In2Ga2Te3S3 (Cm)

In2Ga2Te3S3 was built from InGaS3 (Cm; itself made from Ga2O3 by substitution) by replacing 50% of the S by O in an ordered pattern, then replacing O by Te.

Structure relaxed by r2SCAN in the program VASP. Also run on that structure: LDA (GPAW). Relaxed separately: PBEsol (ABINIT) and the machine-learned potential MACE-MPA-0+D3(BJ).

Computing times, on virtual CPUs of a shared Intel Xeon server
Method | k-points | One run
r2SCAN (VASP) | 6×3×6 | not given
PBEsol (ABINIT) | 6×3×6 | 15 min on 16 CPUs
LDA (GPAW) | 6×3×6 | not given
r2SCAN+D3(BJ) (VASP) | 6×3×6 | not given
MACE-MPA-0+D3(BJ) | n/a | under 1 s on 1 CPU
One run is the wall time to compute the 10-atom cell from scratch, at fixed geometry with those k-points, plus any analysis of its bands, orbitals and charges, which differs between methods.

An atom moved by 1.0 Å as the cell relaxed, so its bonds may not be those that it was built with. Spin-orbit coupling is left out of the properties listed below, though the crystal holds Te. The formation energy's elemental references include the S8 molecule.

Monoclinic, Cm (No. 8), with a = 15.820 Å, b = 4.234 Å, c = 8.118 Å, β = 102.3°
Te 2a (0.5236, 0, 0.345), 2a (0.5043, 0, 0.820), 2a (0.8044, 0, 0.888)
S 2a (0.1608, 0, 0.573), 2a (0.8102, 0, 0.408), 2a (0.1828, 0, 0.088)
Ga 2a (0.6711, 0, 0.230), 2a (0.1033, 0, 0.801)
In 2a (0.3217, 0, 0.650), 2a (0.9178, 0, 0.196)

Band gap (eV): r2SCAN gives 0.32, PBEsol gives 0.00, LDA gives 0.04
Formation energy (eV/atom): r2SCAN gives −0.452, PBEsol gives −0.340, MACE-MPA-0+D3(BJ) gives −0.388
Volume per atom (Å³): r2SCAN gives 26.57, PBEsol gives 25.60, MACE-MPA-0+D3(BJ) gives 25.93
Bulk modulus (GPa): MACE-MPA-0+D3(BJ) gives 44
Harmonic-mean electron mass (m_e): r2SCAN gives 0.239

In r2SCAN the valence edge is mainly Te p and S p.

At 0 K, MACE-MPA-0+D3(BJ) finds no imaginary vibration in a supercell of 20 atoms.